Orthorhombic TlSbZr2O6 from first principles

TlSbZr2O6 was built from TlSbTi2O6 (Amm2; itself made from PbZrO3 by substitution) by replacing Ti by Zr.

VASP relaxed the cell in PBEsol, with PBE PAW potentials (O, Zr_sv, Sb, Tl_d), a 520 eV cutoff, Gaussian smearing of 0.02 eV. A copy was also relaxed with the machine-learned potential MACE-MPA-0.

Computing times, on virtual CPUs of a shared server
Method | k-points | One run
PBEsol (VASP) | 3×6×6 | 1.7 min on 1 CPU
MACE-MPA-0 | n/a | under 1 s on 1 CPU
One run is the wall time to compute the 10-atom cell from scratch, at fixed geometry with those k-points, plus any analysis of its bands, orbitals and charges, which differs between methods.

A machine-learned potential finds that this structure, once disturbed, distorts and gains at least 18 meV per atom. Spin-orbit coupling is left out of the properties listed below, though the crystal holds Sb and Tl.

The crystal is orthorhombic (Amm2). Its primitive cell in fractional coordinates:
a, b, c = 8.227, 4.175, 4.175 Å; α, β, γ = 88.24°, 90°, 90°
O 0.2834 0.0288 0.5705
O 0.2834 0.5705 0.0288
O 0 0.5429 0.5429
O 0.7166 0.0288 0.5705
O 0.7166 0.5705 0.0288
O 0.5 0.5656 0.5656
Zr 0.2473 0.5052 0.5052
Zr 0.7527 0.5052 0.5052
Sb 0.5 0.902 0.902
Tl 0 0.9946 0.9946

Zr has 6 O at 2.02 to 2.23 Å; Tl has 7 O at 2.71 to 2.93 Å; Sb has 5 O at 2.02 to 2.31 Å.

Property | PBEsol | MACE-MPA-0
Band gap (eV) | 2.64 | n/a
Formation energy (eV/atom) | −2.496 | −2.515
Volume per atom (Å³) | 14.34 | 15.11
Harmonic-mean electron mass (m_e) | 0.368 | n/a

In PBEsol the gap is direct; the valence edge is mainly O p and Tl s; the conduction edge is mainly Tl p and Sb p.

At 0 K, MACE-MPA-0 finds it unstable, with imaginary vibration at the zone centre (down to 57i cm⁻¹).